Relaxed structures: Ca2Mg3La

One point defect at a time was put into Ca2Mg3La: Ca vacancy; Mg-on-La antisite. The perfect cell has 72 atoms. Its lattice was held, and the atoms relaxed.

Ca2Mg3La (P4/mmm), relaxed in r2SCAN+D3(BJ):
{"group": "P4/mmm", "cell": {"a": 3.847, "c": 12.457}, "sites": [["Ca", "2g", 0, 0, 0.3345], ["La", "1a", 0, 0, 0], ["Mg", "1d", 0.5, 0.5, 0.5], ["Mg", "2h", 0.5, 0.5, 0.1708]]}

A neutral Ca vacancy in Ca2Mg3La (P4/mmm), 72-atom cell, relaxed in r2SCAN:
{"group": "Fmm2", "cell": {"a": 15.521, "b": 23.281, "c": 25.1}, "sites": [["Ca", "4a", 0, 0, 0.3423], ["Ca", "4a", 0, 0, 0.6668], ["Ca", "4a", 0, 0, 0.8338], ["Ca", "8c", 0, 0.1643, 0.6657], ["Ca", "8c", 0, 0.1645, 0.3324], ["Ca", "8c", 0, 0.1695, 0.8385], ["Ca", "8c", 0, 0.1738, 0.1656], ["Ca", "8d", 0.2394, 0, 0.6676], ["Ca", "8d", 0.2458, 0, 0.3275], ["Ca", "16e", 0.244, 0.1651, 0.3274], ["Ca", "16e", 0.2453, 0.1645, 0.1671], ["La", "4a", 0, 0, 0.5003], ["La", "4a", 0, 0, 0.9919], ["La", "8c", 0, 0.1643, 0.0014], ["La", "8c", 0, 0.1677, 0.4975], ["La", "8d", 0.2435, 0, 0.0035], ["La", "16e", 0.2405, 0.1628, 0.0048], ["Mg", "16e", 0.1068, 0.0725, 0.2401], ["Mg", "16e", 0.1079, 0.0721, 0.0949], ["Mg", "16e", 0.1177, 0.0858, 0.7518], ["Mg", "16e", 0.1209, 0.0845, 0.5833], ["Mg", "16e", 0.1224, 0.2448, 0.7492], ["Mg", "16e", 0.127, 0.2446, 0.5849], ["Mg", "16e", 0.1322, 0.0835, 0.9112], ["Mg", "16e", 0.1331, 0.0844, 0.4185], ["Mg", "16e", 0.1353, 0.2486, 0.4164]]}

A neutral Ca vacancy in Ca2Mg3La (P4/mmm), 72-atom cell, relaxed in PBEsol:
{"group": "Fmm2", "cell": {"a": 15.394, "b": 23.091, "c": 24.429}, "sites": [["Ca", "4a", 0, 0, 0.3419], ["Ca", "4a", 0, 0, 0.6665], ["Ca", "4a", 0, 0, 0.8333], ["Ca", "8c", 0, 0.1646, 0.6655], ["Ca", "8c", 0, 0.1649, 0.3328], ["Ca", "8c", 0, 0.1695, 0.8375], ["Ca", "8c", 0, 0.1738, 0.1656], ["Ca", "8d", 0.2402, 0, 0.6672], ["Ca", "8d", 0.2458, 0, 0.329], ["Ca", "16e", 0.2442, 0.165, 0.3291], ["Ca", "16e", 0.2456, 0.1644, 0.1665], ["La", "4a", 0, 0, 0.5005], ["La", "4a", 0, 0, 0.9924], ["La", "8c", 0, 0.1644, 0.0014], ["La", "8c", 0, 0.1674, 0.4981], ["La", "8d", 0.2439, 0, 0.0027], ["La", "16e", 0.2417, 0.1627, 0.004], ["Mg", "16e", 0.1081, 0.0733, 0.2406], ["Mg", "16e", 0.109, 0.0729, 0.0935], ["Mg", "16e", 0.1196, 0.0855, 0.7517], ["Mg", "16e", 0.1219, 0.084, 0.5824], ["Mg", "16e", 0.1244, 0.2455, 0.7493], ["Mg", "16e", 0.1272, 0.2454, 0.5835], ["Mg", "16e", 0.1298, 0.0835, 0.9119], ["Mg", "16e", 0.1308, 0.084, 0.4195], ["Mg", "16e", 0.1333, 0.2488, 0.4177]]}

A neutral Mg-on-La antisite in Ca2Mg3La (P4/mmm), 72-atom cell, relaxed in r2SCAN (doubtful: the result may have an error that comes from the set-up or the analysis):
{"group": "Fmmm", "cell": {"a": 15.521, "b": 23.281, "c": 25.1}, "sites": [["Ca", "8i", 0, 0, 0.1718], ["Ca", "8i", 0, 0, 0.3314], ["Ca", "16m", 0, 0.1656, 0.1687], ["Ca", "16m", 0, 0.1668, 0.3304], ["Ca", "16n", 0.2485, 0, 0.164], ["Ca", "32p", 0.2469, 0.1655, 0.1624], ["La", "4b", 0, 0, 0.5], ["La", "8g", 0.2494, 0, 0], ["La", "8h", 0, 0.1661, 0.5], ["La", "8h", 0, 0.167, 0], ["La", "16o", 0.2498, 0.1684, 0], ["Mg", "4a", 0, 0, 0], ["Mg", "16l", 0.1327, 0.25, 0.25], ["Mg", "32p", 0.1156, 0.0781, 0.0801], ["Mg", "32p", 0.1206, 0.2484, 0.4147], ["Mg", "32p", 0.122, 0.0835, 0.4151], ["Mg", "32p", 0.1321, 0.0837, 0.2519]]}

A neutral Mg-on-La antisite in Ca2Mg3La (P4/mmm), 72-atom cell, relaxed in PBEsol (doubtful: the result may have an error that comes from the set-up or the analysis):
{"group": "Fmmm", "cell": {"a": 15.394, "b": 23.091, "c": 24.429}, "sites": [["Ca", "8i", 0, 0, 0.1694], ["Ca", "8i", 0, 0, 0.3329], ["Ca", "16m", 0, 0.1661, 0.1674], ["Ca", "16m", 0, 0.1667, 0.3323], ["Ca", "16n", 0.2491, 0, 0.1649], ["Ca", "32p", 0.2478, 0.1655, 0.1639], ["La", "4b", 0, 0, 0.5], ["La", "8g", 0.2493, 0, 0], ["La", "8h", 0, 0.1667, 0], ["La", "8h", 0, 0.1668, 0.5], ["La", "16o", 0.2499, 0.1679, 0.5], ["Mg", "4a", 0, 0, 0], ["Mg", "16l", 0.1292, 0.25, 0.25], ["Mg", "32p", 0.1185, 0.0795, 0.0801], ["Mg", "32p", 0.1229, 0.2492, 0.4157], ["Mg", "32p", 0.1236, 0.0833, 0.4165], ["Mg", "32p", 0.1282, 0.0835, 0.2513]]}

A neutral Mg-on-La antisite in Ca2Mg3La (P4/mmm), 72-atom cell, relaxed in r2SCAN+D3(BJ) (doubtful: the result may have an error that comes from the set-up or the analysis):
{"group": "Fmmm", "cell": {"a": 15.387, "b": 23.081, "c": 24.914}, "sites": [["Ca", "8i", 0, 0, 0.1718], ["Ca", "8i", 0, 0, 0.3311], ["Ca", "16m", 0, 0.1655, 0.169], ["Ca", "16m", 0, 0.1668, 0.33], ["Ca", "16n", 0.2484, 0, 0.1641], ["Ca", "32p", 0.2468, 0.1654, 0.1625], ["La", "4b", 0, 0, 0.5], ["La", "8g", 0.2498, 0, 0], ["La", "8h", 0, 0.1663, 0.5], ["La", "8h", 0, 0.1674, 0], ["La", "16o", 0.25, 0.1687, 0], ["Mg", "4a", 0, 0, 0], ["Mg", "16l", 0.1329, 0.25, 0.25], ["Mg", "32p", 0.1156, 0.0781, 0.0802], ["Mg", "32p", 0.1205, 0.2485, 0.4141], ["Mg", "32p", 0.1219, 0.0835, 0.4147], ["Mg", "32p", 0.132, 0.0836, 0.2519]]}
